Relaxed structures from a DFT study of interstitial W in CdS (F-43m)

They can include metastable forms and reference structures, such as a clean host or a free molecule. Learned potentials proposed many of the starting structures, and made any amorphous part.

A periodic cell (Cd27S27W, charge +4, atomic moments summing to 1.7 μB), relaxed in r2SCAN:
55
Lattice="-8.8163 0 8.8163 0 8.8163 8.8163 -8.8163 8.8163 0" pbc="T T T"
Cd -0.152 0.159 0.147
Cd -2.794 2.788 0.144
Cd -5.894 5.9 0.328
Cd -2.769 0.174 2.774
Cd -0.157 2.776 2.786
Cd -5.877 2.986 2.966
Cd -8.787 5.876 2.969
Cd -2.977 5.867 2.976
Cd -5.88 8.77 2.969
S -4.412 4.401 4.418
S -7.342 7.326 4.413
S -10.28 10.278 4.468
Cd -5.878 0.372 5.878
Cd -8.792 2.982 5.871
Cd -2.966 2.986 5.887
Cd -11.436 5.892 5.87
Cd -5.878 5.875 5.88
Cd -0.332 5.901 5.892
Cd -8.787 8.765 5.881
Cd -2.972 8.773 5.875
Cd -5.883 11.407 5.878
S -7.34 4.397 7.341
S -4.407 7.326 7.343
S -10.261 7.374 7.406
S -7.39 10.231 7.399
S -13.17 10.32 7.405
S -10.305 13.182 7.398
Cd -5.875 2.984 8.794
Cd -8.779 5.864 8.784
Cd -2.973 5.876 8.792
Cd -11.729 8.845 8.844
Cd -5.875 8.764 8.79
Cd -8.835 11.733 8.834
S -10.288 4.442 10.289
S -13.17 7.379 10.313
S -7.4 7.376 10.267
S -16.114 10.275 10.292
S -10.288 10.292 10.287
S -4.458 10.278 10.283
S -13.185 13.184 10.274
S -7.391 13.178 10.307
S -10.282 16.119 10.286
Cd -5.873 5.892 11.451
Cd -8.845 8.847 11.725
Cd -11.741 11.736 11.736
S -10.313 7.382 13.168
S -13.182 10.239 13.179
S -7.399 10.32 13.168
S -10.269 13.181 13.18
S -16.031 13.347 13.377
S -13.36 16.049 13.369
W -14.703 14.71 14.717
S -13.36 13.337 16.037
S -16.048 16.066 16.05
S -10.292 10.278 16.11

A periodic cell (Cd27S27W, charge +2), relaxed in r2SCAN:
55
Lattice="-8.8163 0 8.8163 0 8.8163 8.8163 -8.8163 8.8163 0" pbc="T T T"
Cd -2.643 0.304 2.668
Cd -5.847 3.047 2.945
Cd -8.837 11.728 2.94
Cd -8.79 5.912 2.972
S -4.392 4.449 4.421
S -7.33 7.357 4.415
S -10.261 10.295 4.487
Cd -11.58 5.914 5.799
Cd -5.781 11.162 5.798
Cd -5.839 0.592 5.873
Cd -8.852 3.026 5.896
Cd -2.911 3.058 5.878
Cd -5.878 5.897 5.896
Cd -8.818 8.742 5.914
Cd -2.824 8.713 5.893
Cd -8.876 14.675 6.112
S -7.344 4.424 7.365
S -10.299 7.317 7.392
S -4.4 7.356 7.356
S -7.381 10.197 7.415
S -13.096 10.463 7.459
S -10.306 13.194 7.47
Cd -8.777 0.033 8.781
Cd -8.817 5.854 8.844
Cd -2.969 5.91 8.825
Cd -11.812 8.778 8.829
Cd -2.949 11.738 8.841
Cd -5.881 3.024 8.871
Cd -5.898 8.733 8.855
Cd -8.857 11.685 8.88
Cd -6.09 14.651 8.873
S -13.253 7.204 10.194
S -10.298 4.374 10.307
S -7.37 7.309 10.341
S -10.284 10.164 10.303
S -16.145 10.294 10.298
S -4.463 10.291 10.287
S -13.146 13.225 10.319
S -7.431 13.182 10.331
S -10.234 16.17 10.254
Cd -5.788 5.904 11.634
Cd -14.687 8.705 11.643
Cd -11.707 11.697 11.724
Cd -11.749 5.909 11.762
Cd -8.815 8.787 11.833
S -13.064 10.025 13.076
S -7.431 10.455 13.128
S -15.828 13.037 13.249
S -10.284 13.225 13.15
S -10.191 7.214 13.269
S -13.609 16.033 13.642
W -14.887 14.471 14.898
S -13.209 13.046 15.807
S -15.958 16.462 15.972
S -10.289 10.303 16.16

A periodic cell (Cd27S27W, charge +2, atomic moments summing to 1.7 μB), relaxed in r2SCAN:
55
Lattice="-8.8163 0 8.8163 0 8.8163 8.8163 -8.8163 8.8163 0" pbc="T T T"
Cd -5.825 5.95 0.258
Cd -0.153 2.687 2.744
Cd -5.876 2.992 2.957
Cd -8.826 5.882 2.963
Cd -2.885 5.859 3.018
Cd -5.875 8.767 2.957
S -4.392 4.405 4.426
S -7.34 7.315 4.421
S -10.325 10.219 4.436
Cd -8.834 2.987 5.903
Cd -2.879 3.023 5.875
Cd -11.637 5.921 5.886
Cd -5.875 5.861 5.893
Cd -8.822 8.749 5.876
Cd -2.932 8.756 5.908
Cd -5.796 11.418 5.92
Cd -5.788 0.408 5.971
Cd -0.084 5.91 5.979
S -7.339 4.396 7.373
S -10.279 7.347 7.407
S -4.423 7.327 7.365
S -7.402 10.229 7.37
S -10.257 13.227 7.407
S -13.063 10.434 7.469
Cd -0.006 8.754 8.748
Cd -8.81 5.85 8.82
Cd -2.932 5.887 8.792
Cd -5.906 8.785 8.8
Cd -2.941 11.712 8.844
Cd -5.88 2.98 8.855
Cd -11.694 8.859 8.877
Cd -8.799 11.758 8.853
S -16.129 10.174 10.216
S -10.307 4.381 10.278
S -7.387 7.358 10.284
S -10.211 10.282 10.346
S -4.466 10.274 10.283
S -13.129 13.192 10.271
S -7.354 13.237 10.31
S -10.291 16.156 10.291
S -13.093 7.374 10.38
Cd -5.726 5.981 11.475
Cd -2.948 8.847 11.705
Cd -8.784 8.821 11.832
Cd -11.713 11.731 11.774
S -15.988 12.984 12.988
S -13.146 10.188 13.192
S -7.355 10.362 13.238
S -10.299 13.231 13.237
S -10.248 7.339 13.274
S -13.417 16.122 13.441
W -15.017 14.4 14.402
S -13.402 13.343 16.048
S -15.791 16.193 16.12
S -10.297 10.275 16.159

A periodic cell (Cd27S27W), relaxed in r2SCAN:
55
Lattice="-8.8163 0 8.8163 0 8.8163 8.8163 -8.8163 8.8163 0" pbc="T T T"
Cd -3.101 3.112 0.043
Cd -6.147 6.162 0.214
Cd -0.299 0.315 0.286
Cd -8.783 5.939 2.869
Cd -5.919 2.962 2.962
Cd -2.96 5.919 2.964
Cd -3.104 0.048 3.1
Cd -0.047 3.102 3.091
S -4.4 4.395 4.408
S -7.324 7.336 4.38
S -10.294 10.291 4.46
Cd -8.786 2.893 5.911
Cd -5.856 5.882 5.862
Cd -8.815 8.771 5.895
Cd -11.775 11.775 5.922
Cd -6.14 0.201 6.14
Cd -0.2 6.149 6.137
S -10.292 7.09 7.128
S -7.156 10.242 7.168
S -7.315 4.375 7.321
S -4.368 7.335 7.326
S -13.179 10.251 7.396
S -10.261 13.182 7.39
Cd -11.67 8.621 8.633
Cd -8.652 11.675 8.657
Cd -5.909 2.883 8.783
Cd -8.779 5.89 8.792
Cd -2.862 5.932 8.779
Cd -5.887 8.765 8.82
S -10.025 9.997 10.038
S -12.934 12.953 10.015
S -10.3 4.457 10.301
S -7.109 7.084 10.305
S -13.189 7.399 10.288
S -4.457 10.297 10.297
S -7.391 13.186 10.272
S -16.206 10.442 10.432
S -10.433 16.217 10.433
Cd -11.484 11.492 11.492
Cd -14.254 14.268 11.623
Cd -8.618 8.617 11.675
Cd -14.731 8.819 11.703
S -10.023 12.966 12.945
S -12.988 10.086 12.985
S -10.278 7.399 13.191
S -7.395 10.26 13.186
S -16.367 13.51 13.527
S -13.523 16.364 13.513
W -14.338 14.326 14.344
Cd -11.618 14.288 14.278
Cd -14.382 11.583 14.386
Cd -11.702 8.819 14.724
S -10.439 10.451 16.203
S -13.539 13.523 16.378
S -16.467 16.463 16.464

A periodic cell (Cd27S27W, charge +6), relaxed in r2SCAN:
55
Lattice="-8.8163 0 8.8163 0 8.8163 8.8163 -8.8163 8.8163 0" pbc="T T T"
Cd -0.203 0.199 0.198
Cd -2.735 2.726 0.191
Cd -5.887 5.903 0.521
Cd -2.719 0.216 2.718
Cd -0.21 2.719 2.724
Cd -5.858 2.982 2.976
Cd -2.978 5.849 2.98
Cd -8.779 5.887 2.981
Cd -5.894 8.777 2.984
S -4.414 4.403 4.422
S -7.339 7.326 4.418
S -10.282 10.276 4.473
Cd -5.877 0.528 5.88
Cd -8.776 2.98 5.886
Cd -2.973 2.984 5.869
Cd -11.244 5.896 5.883
Cd -5.877 5.877 5.878
Cd -0.519 5.904 5.889
Cd -8.775 8.773 5.865
Cd -2.985 8.776 5.886
Cd -5.89 11.249 5.881
S -7.335 4.401 7.336
S -4.412 7.326 7.338
S -10.244 7.415 7.434
S -7.419 10.238 7.425
S -13.15 10.32 7.423
S -10.317 13.157 7.417
Cd -5.891 2.983 8.782
Cd -8.773 5.851 8.777
Cd -2.985 5.886 8.783
Cd -5.861 8.77 8.775
Cd -11.722 8.86 8.86
Cd -8.847 11.733 8.85
S -7.428 7.415 10.248
S -10.289 4.453 10.281
S -13.145 7.414 10.337
S -16.102 10.27 10.284
S -10.291 10.3 10.291
S -4.469 10.277 10.28
S -13.17 13.161 10.265
S -7.409 13.154 10.324
S -10.281 16.093 10.284
Cd -5.888 5.895 11.262
Cd -8.859 8.862 11.717
Cd -11.733 11.734 11.729
S -10.329 7.413 13.145
S -7.415 10.317 13.149
S -13.163 10.248 13.162
S -10.259 13.156 13.166
S -15.972 13.413 13.436
S -13.415 15.971 13.429
W -14.702 14.681 14.708
S -13.425 13.414 15.981
S -15.975 15.97 15.987
S -10.283 10.271 16.095

A periodic cell (Cd27S27W, charge +1, atomic moments summing to 0.9 μB), relaxed in r2SCAN:
55
Lattice="-8.8163 0 8.8163 0 8.8163 8.8163 -8.8163 8.8163 0" pbc="T T T"
Cd -0.224 0.212 0.221
Cd -6.064 6.036 0.185
Cd -2.946 0.195 2.939
Cd -8.743 5.935 2.871
Cd -5.912 2.943 2.992
Cd -2.966 5.902 2.97
S -4.406 4.392 4.412
S -7.313 7.355 4.383
S -10.247 10.342 4.454
Cd -8.752 2.88 5.902
Cd -2.991 2.941 5.915
Cd -5.862 5.886 5.864
Cd -8.849 8.741 5.867
Cd -5.876 11.525 5.877
Cd -0.167 6.026 6.059
Cd -6.154 0.123 6.157
S -10.308 7.132 7.187
S -7.315 4.383 7.32
S -4.374 7.352 7.314
S -13.197 10.222 7.374
S -7.349 10.166 7.357
S -10.276 13.152 7.37
Cd -2.861 5.93 8.735
Cd -11.704 8.658 8.685
Cd -5.903 2.874 8.751
Cd -11.814 3.06 8.814
Cd -8.769 5.883 8.782
Cd -5.861 8.736 8.849
Cd -8.805 11.684 8.811
S -12.961 12.973 10
S -10.164 10.027 10.178
S -4.453 10.349 10.245
S -10.295 4.462 10.29
S -7.167 7.125 10.318
S -13.212 7.373 10.301
S -7.372 13.157 10.289
S -16.181 10.389 10.38
S -10.404 16.181 10.405
Cd -14.25 14.408 11.507
Cd -11.597 11.578 11.604
Cd -8.669 8.652 11.707
Cd -14.682 8.853 11.745
Cd -8.832 3.052 11.804
S -10.012 12.987 12.978
S -10.287 7.368 13.215
S -7.369 10.227 13.204
S -13.158 10.295 13.166
S -13.407 16.504 13.396
S -16.182 13.384 13.517
W -14.232 14.558 14.23
Cd -11.507 14.43 14.275
Cd -11.736 8.848 14.68
S -10.377 10.392 16.181
S -13.531 13.398 16.19
S -16.424 16.305 16.429

A periodic cell (Cd27S27W, charge +1, atomic moments summing to 2.5 μB), relaxed in r2SCAN:
55
Lattice="-8.8163 0 8.8163 0 8.8163 8.8163 -8.8163 8.8163 0" pbc="T T T"
Cd -5.956 5.949 0.018
Cd -0.136 0.167 0.136
Cd -2.918 0.114 2.877
Cd -0.071 2.99 2.942
Cd -5.897 2.946 2.975
Cd -2.971 5.904 2.973
S -4.408 4.393 4.414
S -7.341 7.33 4.382
S -10.284 10.292 4.431
Cd -11.416 5.901 5.774
Cd -5.872 11.453 5.816
Cd -2.972 2.938 5.898
Cd -5.877 5.878 5.864
Cd -8.797 8.805 5.851
Cd -5.986 0.047 6.01
Cd -0.156 6.001 6.057
S -7.344 4.381 7.31
S -4.391 7.337 7.314
S -10.205 7.338 7.389
S -13.199 10.24 7.361
S -7.338 10.204 7.386
S -10.298 13.156 7.384
Cd -5.909 2.879 8.734
Cd -8.745 5.854 8.821
Cd -2.892 5.911 8.752
Cd -11.729 8.806 8.821
Cd -5.848 8.754 8.824
Cd -8.812 11.715 8.825
Cd -11.79 3.018 8.852
S -13.066 13.052 10.048
S -10.302 4.462 10.292
S -7.243 7.244 10.302
S -13.219 7.324 10.257
S -10.206 10.188 10.292
S -4.446 10.317 10.261
S -7.322 13.187 10.254
S -10.334 16.158 10.331
S -16.174 10.365 10.355
Cd -14.473 14.484 11.486
Cd -8.735 8.722 11.745
Cd -14.712 8.784 11.697
Cd -11.712 11.71 11.69
Cd -8.766 14.693 11.692
S -13.168 10.204 13.136
S -10.193 13.141 13.129
S -10.285 7.351 13.224
S -7.342 10.241 13.22
S -13.12 16.307 13.445
S -16.334 13.17 13.539
W -14.441 14.447 14.158
Cd -11.731 8.823 14.7
Cd -8.796 11.711 14.685
S -13.3 13.323 16.018
S -10.362 10.363 16.176
S -16.316 16.289 16.328

A periodic cell (Cd27S27W, charge +3, atomic moments summing to 0.9 μB), relaxed in r2SCAN:
55
Lattice="-8.8163 0 8.8163 0 8.8163 8.8163 -8.8163 8.8163 0" pbc="T T T"
Cd -2.786 2.781 0.099
Cd -2.682 0.24 2.705
Cd -0.09 2.775 2.799
Cd -5.838 3.062 2.913
Cd -5.855 8.701 2.881
Cd -8.803 5.885 2.985
S -4.381 4.442 4.407
S -7.333 7.335 4.411
S -10.256 10.281 4.473
Cd -11.606 5.92 5.805
Cd -5.859 0.613 5.869
Cd -8.832 3.055 5.886
Cd -2.894 3.061 5.866
Cd -5.863 5.889 5.885
Cd -8.825 8.716 5.903
Cd -2.871 8.708 5.87
Cd -5.841 11.202 5.86
Cd -8.951 14.727 6.069
S -7.338 4.436 7.361
S -10.319 7.317 7.389
S -4.386 7.334 7.357
S -7.404 10.153 7.435
S -13.102 10.477 7.446
S -10.273 13.201 7.456
Cd -8.793 0.023 8.81
Cd -8.788 5.897 8.817
Cd -2.97 5.882 8.831
Cd -11.795 8.816 8.812
Cd -5.865 3.054 8.853
Cd -5.878 8.711 8.852
Cd -8.851 11.673 8.873
Cd -6.062 14.713 8.941
S -13.219 7.254 10.21
S -10.266 4.399 10.284
S -10.29 10.186 10.305
S -16.095 10.251 10.257
S -4.446 10.282 10.278
S -7.429 13.199 10.295
S -10.233 16.149 10.254
S -7.357 7.312 10.355
S -13.168 13.228 10.353
Cd -5.791 5.915 11.663
Cd -11.713 11.694 11.728
Cd -11.749 5.892 11.755
Cd -8.797 8.819 11.806
S -13.117 10.1 13.129
S -7.428 10.482 13.113
S -10.209 7.263 13.224
S -10.319 13.224 13.176
S -16.005 13.123 13.368
S -13.568 16.113 13.611
W -14.775 14.449 14.814
S -15.921 16.313 15.91
S -13.302 13.107 15.99
S -10.238 10.251 16.112

A periodic cell (Cd27S27W, charge +3, atomic moments summing to 2.4 μB), relaxed in r2SCAN:
55
Lattice="-8.8163 0 8.8163 0 8.8163 8.8163 -8.8163 8.8163 0" pbc="T T T"
Cd -0.137 0.144 0.128
Cd -2.868 2.881 0.076
Cd -5.903 5.921 0.287
Cd -2.807 0.148 2.805
Cd -0.091 2.873 2.853
Cd -5.871 2.97 2.96
Cd -8.794 5.875 2.966
Cd -2.96 5.861 2.962
Cd -5.886 8.785 2.958
S -4.41 4.404 4.416
S -7.343 7.33 4.413
S -10.277 10.282 4.449
Cd -5.883 0.28 5.879
Cd -8.799 2.967 5.881
Cd -2.959 2.972 5.879
Cd -11.479 5.915 5.86
Cd -5.878 5.877 5.88
Cd -0.28 5.913 5.89
Cd -8.798 8.781 5.877
Cd -2.957 8.785 5.885
Cd -5.884 11.461 5.872
S -7.341 4.399 7.343
S -4.407 7.329 7.346
S -10.26 7.374 7.403
S -7.38 10.238 7.39
S -13.187 10.31 7.386
S -10.3 13.187 7.385
Cd -5.882 2.968 8.8
Cd -8.794 5.856 8.798
Cd -2.965 5.875 8.796
Cd -11.739 8.845 8.835
Cd -5.868 8.778 8.803
Cd -8.83 11.736 8.831
S -10.288 4.431 10.288
S -13.174 7.379 10.317
S -7.4 7.378 10.261
S -16.131 10.281 10.297
S -10.287 10.287 10.288
S -4.445 10.281 10.282
S -13.194 13.186 10.274
S -7.381 13.183 10.307
S -10.285 16.121 10.29
Cd -5.872 5.908 11.484
Cd -8.836 8.846 11.738
Cd -11.743 11.738 11.741
S -10.314 7.38 13.175
S -13.186 10.241 13.188
S -7.385 10.312 13.186
S -10.271 13.184 13.193
S -16.088 13.293 13.305
S -13.335 16.047 13.333
W -14.688 14.632 14.718
S -10.296 10.284 16.129
S -13.291 13.286 16.109
S -16.068 16.056 16.069

A periodic cell (Cd27S27W, charge +5, atomic moments summing to 0.9 μB), relaxed in r2SCAN:
55
Lattice="-8.8163 0 8.8163 0 8.8163 8.8163 -8.8163 8.8163 0" pbc="T T T"
Cd -0.188 0.18 0.184
Cd -2.747 2.736 0.183
Cd -5.889 5.905 0.395
Cd -2.744 0.191 2.748
Cd -0.194 2.733 2.747
Cd -5.867 2.982 2.974
Cd -8.779 5.877 2.977
Cd -2.981 5.857 2.978
Cd -5.886 8.774 2.982
S -4.412 4.4 4.421
S -7.341 7.326 4.419
S -10.283 10.272 4.472
Cd -5.878 0.441 5.879
Cd -8.781 2.976 5.879
Cd -2.974 2.979 5.879
Cd -11.333 5.905 5.874
Cd -5.878 5.873 5.878
Cd -0.431 5.906 5.889
Cd -8.775 8.774 5.878
Cd -2.985 8.777 5.88
Cd -5.886 11.345 5.88
S -7.339 4.398 7.338
S -4.41 7.325 7.34
S -10.252 7.401 7.426
S -7.402 10.246 7.412
S -13.163 10.314 7.415
S -10.309 13.167 7.405
Cd -5.884 2.981 8.785
Cd -8.774 5.857 8.779
Cd -2.983 5.877 8.786
Cd -5.869 8.769 8.776
Cd -11.73 8.854 8.861
Cd -8.838 11.736 8.851
S -10.287 4.446 10.286
S -13.162 7.395 10.33
S -7.412 7.397 10.251
S -16.107 10.268 10.287
S -10.291 10.299 10.291
S -4.463 10.274 10.283
S -13.186 13.172 10.266
S -7.391 13.168 10.318
S -10.284 16.099 10.287
Cd -5.878 5.902 11.375
Cd -8.85 8.855 11.715
Cd -11.742 11.739 11.73
S -10.323 7.401 13.154
S -13.176 10.25 13.172
S -7.406 10.314 13.157
S -10.265 13.167 13.177
S -16.007 13.387 13.415
S -13.378 16.015 13.409
W -14.696 14.701 14.703
S -13.388 13.386 15.988
S -16.015 16.017 15.992
S -10.285 10.268 16.103

A periodic cell (Cd27S27W, charge +4, atomic moments summing to 1.7 μB), relaxed in r2SCAN:
55
Lattice="-8.8163 0 8.8163 0 8.8163 8.8163 -8.8163 8.8163 0" pbc="T T T"
Cd -8.817 5.849 2.969
Cd -0.128 3.046 3.065
Cd -2.803 5.73 3.075
Cd -5.844 8.803 3.315
S -4.429 4.373 4.426
S -10.261 10.2 4.415
S -7.358 7.268 4.454
Cd -2.736 3.08 5.722
Cd -0.142 5.727 5.76
Cd -11.712 5.862 5.865
Cd -5.857 5.873 5.933
Cd -8.749 8.803 5.914
Cd -2.966 8.788 5.93
Cd -5.878 11.724 5.912
S -7.381 4.398 7.318
S -10.227 7.284 7.316
S -4.4 7.313 7.371
S -7.312 10.255 7.362
S -10.263 13.19 7.421
S -13.342 10.118 7.514
Cd -5.853 3.249 8.825
Cd -8.768 5.886 8.832
Cd -2.972 5.874 8.835
Cd -11.377 8.82 8.822
Cd -5.864 8.791 8.828
Cd -0.376 8.813 8.843
Cd -8.739 11.713 8.828
Cd -2.979 11.719 8.828
Cd -5.854 14.342 8.828
W -14.706 8.79 8.854
S -10.284 4.385 10.246
S -13.33 7.455 10.176
S -16.049 10.13 10.2
S -7.324 7.319 10.291
S -4.4 10.247 10.289
S -10.214 10.313 10.355
S -13.175 13.218 10.362
S -7.357 13.172 10.354
S -10.319 16.083 10.352
Cd -5.883 5.885 11.745
Cd -8.762 8.779 11.741
Cd -2.975 8.796 11.747
Cd -5.85 11.696 11.741
Cd -11.702 11.763 11.787
S -10.283 7.37 13.237
S -7.38 10.304 13.207
S -16.131 13.196 13.24
S -10.266 13.215 13.234
S -13.189 16.093 13.218
S -13.152 10.322 13.278
Cd -5.855 8.822 14.389
Cd -8.829 11.763 14.673
S -10.317 10.32 16.124
S -13.168 13.184 16.117
S -16.042 16.271 16.323

A periodic cell (Cd27S27W, charge +3, atomic moments summing to 2.4 μB), relaxed in r2SCAN:
55
Lattice="-8.8163 0 8.8163 0 8.8163 8.8163 -8.8163 8.8163 0" pbc="T T T"
Cd -11.73 8.877 2.982
Cd -9.008 6.083 3.106
Cd -5.839 3 3.288
S -7.319 7.377 4.417
S -10.295 10.379 4.404
S -4.334 4.521 4.482
Cd -11.655 6.034 5.745
Cd -8.946 8.775 5.754
Cd -8.772 2.982 5.925
Cd -2.943 2.987 5.928
Cd -5.878 5.921 5.93
Cd -14.669 8.872 5.935
S -4.361 7.383 7.33
S -10.304 13.331 7.321
S -7.335 4.452 7.369
S -10.292 7.378 7.37
S -13.215 10.334 7.369
S -7.3 10.375 7.386
W -5.954 11.79 8.69
Cd -11.41 2.986 8.85
Cd -5.873 2.989 8.825
Cd -8.781 5.927 8.816
Cd -2.963 5.915 8.838
Cd -14.673 6.105 8.814
Cd -5.845 8.639 8.841
Cd -17.574 8.859 8.846
Cd -11.779 8.875 8.818
Cd -9.096 11.853 8.843
S -4.49 10.494 10.207
S -7.205 13.089 10.248
S -13.189 7.378 10.312
S -7.364 7.389 10.321
S -16.145 10.328 10.296
S -10.296 10.283 10.314
S -13.224 13.262 10.291
S -10.309 16.233 10.274
S -10.223 4.511 10.354
Cd -8.777 2.978 11.744
Cd -5.864 5.922 11.728
Cd -14.696 8.858 11.72
Cd -11.786 11.781 11.72
Cd -11.72 5.963 11.79
Cd -8.81 8.871 11.784
S -10.269 7.413 13.235
S -13.193 10.267 13.199
S -10.29 13.195 13.237
S -16.2 13.329 13.196
S -13.247 16.226 13.213
S -7.356 10.28 13.286
Cd -14.667 11.848 14.379
Cd -8.825 5.97 14.685
Cd -11.721 8.866 14.695
S -10.22 10.267 16.156
S -16.164 16.197 16.159
S -13.225 13.109 16.252

A periodic cell (Cd27S27W, charge +3, atomic moments summing to 2.4 μB), relaxed in r2SCAN:
55
Lattice="-8.8163 0 8.8163 0 8.8163 8.8163 -8.8163 8.8163 0" pbc="T T T"
Cd -5.899 2.937 2.973
Cd -8.789 11.68 3.001
Cd -6.073 8.921 3.053
Cd -2.917 5.869 3.23
S -7.38 7.262 4.408
S -10.357 10.271 4.394
S -4.438 4.359 4.45
Cd -8.732 8.917 5.726
Cd -6.054 11.609 5.738
Cd -5.906 0.037 5.88
Cd -8.814 2.937 5.877
Cd -5.864 5.857 5.913
Cd -2.978 8.777 5.897
Cd -11.772 11.762 5.926
Cd -8.856 14.673 5.92
S -7.335 4.361 7.338
S -13.256 10.278 7.349
S -4.426 7.323 7.359
S -7.398 10.236 7.375
S -10.306 13.207 7.365
S -10.4 7.196 7.541
W -11.952 5.698 8.649
Cd -2.967 5.861 8.821
Cd -5.88 8.78 8.814
Cd -0.074 8.782 8.806
Cd -2.946 11.469 8.831
Cd -14.682 11.763 8.827
Cd -8.858 11.767 8.822
Cd -8.548 5.881 8.858
Cd -11.748 9.053 8.862
Cd -6.187 14.779 8.893
S -10.421 4.532 10.172
S -13.066 7.191 10.205
S -16.217 10.273 10.243
S -4.476 10.253 10.321
S -13.243 13.207 10.296
S -7.381 13.174 10.323
S -10.318 16.14 10.284
S -7.319 7.385 10.363
S -10.251 10.31 10.358
Cd -2.976 8.782 11.717
Cd -11.793 11.764 11.748
Cd -8.886 14.66 11.718
Cd -8.802 8.844 11.804
Cd -14.685 14.671 11.751
S -13.238 10.234 13.205
S -7.351 10.3 13.247
S -16.217 13.235 13.205
S -10.285 13.173 13.217
S -13.291 16.2 13.209
S -10.243 7.38 13.282
Cd -11.707 14.782 14.417
S -10.282 10.248 16.114
S -13.29 13.206 16.125
S -16.21 16.2 16.128

A periodic cell (Cd27S27W, charge +2, atomic moments summing to 1.7 μB), relaxed in r2SCAN:
55
Lattice="-8.8163 0 8.8163 0 8.8163 8.8163 -8.8163 8.8163 0" pbc="T T T"
Cd -5.945 8.77 2.85
Cd -3.032 5.925 2.914
Cd -11.711 8.807 2.909
S -7.415 7.28 4.321
S -4.4 4.404 4.393
S -10.273 10.289 4.395
Cd -5.881 5.925 5.762
Cd -3.015 8.723 5.769
Cd -8.752 8.831 5.774
Cd -5.96 11.684 5.772
Cd -2.922 2.955 5.861
Cd -14.683 8.81 5.872
S -7.474 4.392 7.301
S -10.276 7.217 7.33
S -4.47 7.301 7.322
S -7.358 10.221 7.336
S -13.213 10.296 7.325
S -10.282 13.219 7.314
W -9.516 5.164 8.094
Cd -0.06 8.75 8.723
Cd -5.955 14.651 8.728
Cd -2.954 5.857 8.766
Cd -11.839 8.836 8.847
Cd -5.665 9.008 8.761
Cd -14.703 11.684 8.828
Cd -8.829 11.748 8.764
Cd -8.048 6.655 9.568
S -10.311 4.389 10.134
S -13.282 7.287 10.197
S -16.235 10.231 10.192
S -10.265 10.222 10.231
S -13.278 13.216 10.225
S -7.353 13.175 10.236
S -10.322 16.134 10.228
S -4.265 10.401 10.32
S -6.689 7.971 10.915
Cd -11.828 11.675 11.64
Cd -8.869 14.636 11.639
Cd -17.594 11.692 11.726
Cd -5.875 11.777 11.717
Cd -8.845 9.016 11.93
Cd -14.475 14.648 11.933
S -10.279 7.306 13.127
S -13.286 10.212 13.133
S -16.189 13.226 13.138
S -10.346 13.151 13.085
S -7.28 10.405 13.328
S -13.074 16.208 13.333
Cd -8.834 5.867 14.647
Cd -8.964 11.7 14.604
Cd -11.777 14.545 14.627
S -10.357 10.177 16.061
S -13.329 13.162 16.066
S -16.182 16.145 16.088
Cd -11.821 11.7 17.445

A periodic cell (Cd27S27W, charge +2), relaxed in r2SCAN:
55
Lattice="-8.8163 0 8.8163 0 8.8163 8.8163 -8.8163 8.8163 0" pbc="T T T"
Cd -5.944 8.771 2.846
Cd -3.049 5.932 2.912
Cd -11.713 8.806 2.916
S -7.421 7.296 4.326
S -4.396 4.398 4.391
S -10.27 10.288 4.397
Cd -5.875 5.934 5.738
Cd -3.018 8.716 5.766
Cd -8.769 8.828 5.802
Cd -5.958 11.682 5.775
Cd -2.916 2.953 5.864
Cd -14.679 8.81 5.876
S -7.472 4.428 7.316
S -10.268 7.188 7.338
S -4.475 7.298 7.323
S -7.356 10.225 7.343
S -13.204 10.292 7.326
S -10.28 13.22 7.317
W -9.528 5.096 8.071
Cd -0.056 8.745 8.726
Cd -5.952 14.653 8.731
Cd -2.954 5.858 8.767
Cd -11.807 8.829 8.831
Cd -5.661 9.013 8.764
Cd -14.693 11.684 8.827
Cd -8.828 11.751 8.769
Cd -8.076 6.626 9.526
S -10.29 4.425 10.124
S -13.276 7.299 10.186
S -16.233 10.235 10.19
S -10.262 10.227 10.238
S -13.278 13.219 10.227
S -7.356 13.184 10.24
S -10.325 16.137 10.23
S -4.258 10.408 10.322
S -6.725 7.949 10.883
Cd -11.827 11.678 11.643
Cd -8.868 14.645 11.646
Cd -17.592 11.691 11.728
Cd -5.88 11.782 11.716
Cd -8.845 9.021 11.938
Cd -14.486 14.651 11.927
S -10.28 7.299 13.123
S -13.285 10.212 13.133
S -16.188 13.224 13.14
S -10.345 13.158 13.088
S -7.28 10.413 13.339
S -13.081 16.203 13.329
Cd -8.834 5.865 14.647
Cd -8.97 11.709 14.614
Cd -11.775 14.546 14.64
S -10.358 10.164 16.061
S -13.329 13.161 16.072
S -16.181 16.143 16.087
Cd -11.808 11.706 17.446

A periodic cell (Cd27S27W, charge +1, atomic moments summing to 2.4 μB), relaxed in r2SCAN:
55
Lattice="-8.8163 0 8.8163 0 8.8163 8.8163 -8.8163 8.8163 0" pbc="T T T"
Cd -0.109 2.901 2.917
S -4.584 4.479 4.228
S -7.377 7.372 4.377
S -10.458 10.251 4.457
W -3.714 2.446 5.077
Cd -5.994 5.916 5.888
Cd -8.909 8.741 5.863
Cd -2.975 8.802 5.852
Cd -5.937 11.721 5.851
Cd -11.065 12.788 6.496
S -13.159 10.273 7.154
S -7.397 4.331 7.259
S -10.36 7.229 7.274
S -4.411 7.273 7.314
S -7.437 10.241 7.294
S -9.645 13.882 7.997
Cd -5.902 2.899 8.699
Cd -8.885 5.778 8.743
Cd -5.977 8.727 8.72
Cd -11.772 8.751 8.715
Cd -3.021 11.7 8.745
Cd -8.835 0.035 8.822
Cd -5.88 14.679 8.829
Cd -8.697 11.685 8.941
Cd -2.994 6.075 9.034
S -10.368 4.331 10.237
S -7.43 7.252 10.209
S -10.348 10.244 10.201
S -4.487 10.18 10.172
S -13.246 13.155 10.186
S -13.24 7.374 10.263
S -16.174 10.33 10.274
S -7.27 13.216 10.368
S -10.26 16.301 10.428
Cd -5.995 5.731 11.649
Cd -11.724 5.92 11.647
Cd -8.923 8.731 11.658
Cd -14.717 8.841 11.727
Cd -5.951 11.58 11.69
Cd -11.793 11.719 11.705
Cd -8.825 14.678 11.746
Cd -3.111 8.782 11.775
S -13.336 15.991 13.125
S -10.313 7.277 13.241
S -7.463 10.173 13.153
S -13.248 10.271 13.212
S -16.274 13.164 13.222
S -10.319 13.175 13.155
Cd -5.861 8.785 14.54
Cd -8.891 11.692 14.617
Cd -11.836 14.599 14.616
Cd -8.581 6.102 14.667
S -10.319 10.242 16.137
S -13.302 13.181 16.136
S -16.014 16.318 16.223
